Relaxed structures: KMnCl3

One point defect at a time was put into KMnCl3: K vacancy; Mn interstitial; F interstitial. The perfect cell has 30 atoms. Its lattice was held, and the atoms relaxed.

KMnCl3 (P21/m), spin-polarized, not the ground state, relaxed in r2SCAN:
{"group": "P2_1/m", "cell": {"a": 7.387, "b": 5.268, "c": 8.407, "beta": 108.27}, "sites": [["Cl", "2e", 0.1803, 0.75, 0.6605], ["Cl", "2e", 0.2052, 0.25, 0.1332], ["Cl", "2e", 0.496, 0.75, 0.3711], ["K", "2e", 0.0133, 0.75, 0.2518], ["Mn", "2e", 0.4968, 0.75, 0.6637]]}

A neutral K vacancy in KMnCl3 (P21/m), 30-atom cell, spin-polarized, not the ground state, relaxed in r2SCAN:
29
Lattice="7.3862 -5.2679 0.0881 -4.6561 0 -8.0392 7.3862 10.5357 0.0881" pbc="T T T"
Cl 4.078 1.61 -7.032
Cl 3.862 -4.205 -6.84
Cl 3.842 6.649 -6.659
K 2.149 3.887 -5.971
K 9.309 3.984 -5.821
Mn -1.909 1.257 -5.351
Mn 5.495 1.042 -5.348
Cl 7.801 1.212 -5.227
Cl 0.354 1.389 -5.171
Cl 5.159 -1.414 -5.1
Mn 5.58 6.64 -5.145
Cl 5.551 4.165 -4.986
Cl 7.841 6.707 -5.006
Cl 5.453 9.173 -4.942
Cl 4.739 1.342 -3.06
Cl 4.623 -3.991 -2.945
Cl 2.365 3.956 -2.765
Cl 4.739 6.629 -2.816
Mn 4.559 -1.354 -2.687
Mn 4.676 3.954 -2.715
Cl 9.633 3.929 -2.629
Mn 11.953 3.955 -2.544
Cl 2.334 -1.282 -2.189
K 0.63 1.337 -1.976
K 7.988 1.255 -1.964
K 8.05 6.637 -1.812
Cl 6.344 -1.328 -1.268
Cl 6.277 3.931 -1.046
Cl 6.184 9.269 -0.98

A neutral K vacancy in KMnCl3 (P21/m), 30-atom cell, spin-polarized, not the ground state, relaxed in PBEsol:
29
Lattice="7.288 -5.2168 -0.0308 -4.4657 0 -7.9635 7.288 10.4336 -0.0308" pbc="T T T"
Cl 3.949 1.492 -6.973
Cl 3.844 -4.062 -6.871
Cl 3.814 6.541 -6.775
K 2.108 3.869 -6.012
K 9.311 3.937 -6.022
Mn 5.432 1.147 -5.325
Cl 7.716 1.242 -5.306
Mn -1.85 1.295 -5.277
Mn 5.512 6.527 -5.257
Cl 0.39 1.389 -5.155
Cl 7.754 6.553 -5.191
Cl 5.184 -1.331 -5.112
Cl 5.444 4.002 -5.076
Cl 5.4 9.106 -5.053
Cl 4.647 -3.938 -3.01
Cl 4.743 1.33 -3.038
Cl 4.732 6.54 -2.955
Mn 4.622 -1.333 -2.752
Cl 2.408 3.917 -2.803
Mn 4.683 3.918 -2.809
Cl 9.614 3.887 -2.812
Mn 11.899 3.921 -2.819
Cl 2.45 -1.276 -2.161
K 7.994 1.261 -2.06
K 0.735 1.304 -1.992
K 8.056 6.571 -2.025
Cl 6.398 -1.324 -1.378
Cl 6.299 3.927 -1.207
Cl 6.21 9.144 -1.169

A neutral Mn interstitial in KMnCl3 (P21/m), 30-atom cell, spin-polarized, not the ground state, relaxed in r2SCAN:
31
Lattice="7.3862 -5.2679 0.0881 -4.6561 0 -8.0392 7.3862 10.5357 0.0881" pbc="T T T"
Cl 5.257 0.991 -7.767
Cl 3.778 6.499 -6.884
Cl 3.942 -3.831 -6.801
Mn 6.229 2.117 -5.999
K 1.581 -1.681 -5.852
K 9.88 3.98 -5.886
K 1.642 4.322 -5.771
Cl 0.588 1.341 -5.45
Mn -1.709 1.759 -5.368
Mn 5.404 6.428 -5.203
Cl 7.72 6.058 -5.089
Cl 5.605 8.966 -5.066
Cl 4.795 3.774 -4.95
Cl 5.573 -1.101 -4.798
Cl 8.049 1.825 -4.643
Cl 4.953 -3.997 -3.028
Cl 4.662 6.435 -2.86
Cl 2.18 -1.6 -2.765
Mn 12.155 4.053 -2.742
Mn 4.492 -1.175 -2.601
Cl 1.959 4.059 -2.637
Mn 4.283 3.781 -2.492
Cl 4.239 1.283 -2.38
K 0.785 1.26 -2.032
Cl 9.859 3.928 -2.048
K 7.898 6.358 -1.892
K 7.488 1.276 -1.669
Cl 6.044 -1.461 -0.869
Cl 5.997 3.958 -0.863
Cl 6.192 9.019 -0.897
Mn 11.449 2.634 -0.623

A neutral Mn interstitial in KMnCl3 (P21/m), 30-atom cell, spin-polarized, not the ground state, relaxed in PBEsol:
31
Lattice="7.288 -5.2168 -0.0308 -4.4657 0 -7.9635 7.288 10.4336 -0.0308" pbc="T T T"
Cl 5.344 0.887 -7.878
Cl 3.815 6.479 -6.909
Cl 3.948 -3.801 -6.826
Mn 6.19 2.095 -6.142
K 9.815 3.973 -5.994
K 1.657 -1.621 -5.86
K 1.707 4.27 -5.888
Cl 0.599 1.359 -5.392
Mn 5.418 6.426 -5.252
Mn -1.675 1.707 -5.232
Cl 7.704 6.06 -5.153
Cl 4.856 3.751 -5.077
Cl 5.607 8.932 -5.109
Cl 8.021 1.782 -4.862
Cl 5.447 -1.122 -4.842
Cl 4.941 -4.027 -3.041
Cl 4.657 6.411 -2.957
Mn 12.063 3.936 -2.935
Cl 2.033 4.058 -2.766
Cl 2.186 -1.563 -2.747
Mn 4.462 -1.123 -2.653
Mn 4.326 3.763 -2.664
Cl 4.221 1.295 -2.506
Cl 9.811 3.84 -2.18
K 0.876 1.32 -2.035
K 7.888 6.299 -1.987
K 7.45 1.258 -1.915
Cl 6.016 3.912 -1.058
Cl 6.031 -1.411 -0.985
Cl 6.031 8.847 -0.903
Mn 11.286 2.478 -0.791

A neutral F interstitial in KMnCl3 (P21/m), 30-atom cell, spin-polarized, not the ground state, relaxed in r2SCAN:
31
Lattice="7.3862 -5.2679 0.0881 -4.6561 0 -8.0392 7.3862 10.5357 0.0881" pbc="T T T"
Cl 3.936 1.26 -7.052
Cl 3.959 6.523 -7.018
Cl 3.657 -3.853 -6.748
K 2.206 3.87 -6.225
K 1.965 -1.232 -6.07
K 9.574 3.927 -6.082
Mn 5.627 1.202 -5.463
Cl 7.949 1.267 -5.483
Mn -1.898 1.47 -5.395
Mn 5.496 6.326 -5.285
Cl 7.808 6.504 -5.278
Cl 0.43 1.431 -5.231
Cl 5.45 9.258 -5.211
Cl 5.342 3.861 -4.931
Cl 5.279 -1.273 -4.819
F 5.245 1.319 -3.427
Cl 2.427 3.957 -2.981
Cl 4.773 6.897 -2.997
Cl 4.72 -4.267 -2.945
Cl 2.325 -1.226 -2.858
Cl 9.816 3.913 -2.859
Mn 12.112 3.958 -2.84
Mn 4.568 3.128 -2.496
Mn 4.489 -0.427 -2.422
K 8.129 1.23 -2.169
K 8.19 6.591 -2.108
K 0.727 1.443 -1.99
Cl 6.461 3.937 -1.373
Cl 6.335 9.211 -1.303
Cl 6.304 -1.276 -1.212
Cl 3.83 1.407 -0.875

A neutral F interstitial in KMnCl3 (P21/m), 30-atom cell, spin-polarized, not the ground state, relaxed in PBEsol:
31
Lattice="7.288 -5.2168 -0.0308 -4.4657 0 -7.9635 7.288 10.4336 -0.0308" pbc="T T T"
Cl 3.959 1.245 -7.083
Cl 4.005 6.441 -7.039
Cl 3.745 -3.757 -6.841
K 2.255 3.838 -6.264
K 9.553 3.91 -6.219
K 1.977 -1.215 -6.114
Cl 7.92 1.251 -5.659
Mn 5.643 1.145 -5.545
Cl 7.769 6.441 -5.406
Mn -1.843 1.348 -5.27
Cl 0.454 1.453 -5.287
Mn 5.49 6.242 -5.31
Cl 5.44 9.199 -5.267
Cl 5.324 3.819 -4.945
Cl 5.246 -1.242 -4.812
F 5.362 1.321 -3.503
Cl 4.794 6.761 -3.096
Cl 4.739 -4.145 -3
Cl 2.438 3.887 -3.041
Cl 9.721 3.881 -3.005
Mn 12.015 3.924 -3.001
Cl 2.358 -1.192 -2.932
Mn 4.496 -0.426 -2.578
Mn 4.561 3.111 -2.631
K 8.111 1.251 -2.312
K 8.116 6.52 -2.224
K 0.696 1.41 -2.038
Cl 6.38 3.867 -1.449
Cl 6.352 9.105 -1.359
Cl 6.258 -1.206 -1.325
Cl 3.82 1.368 -1.112
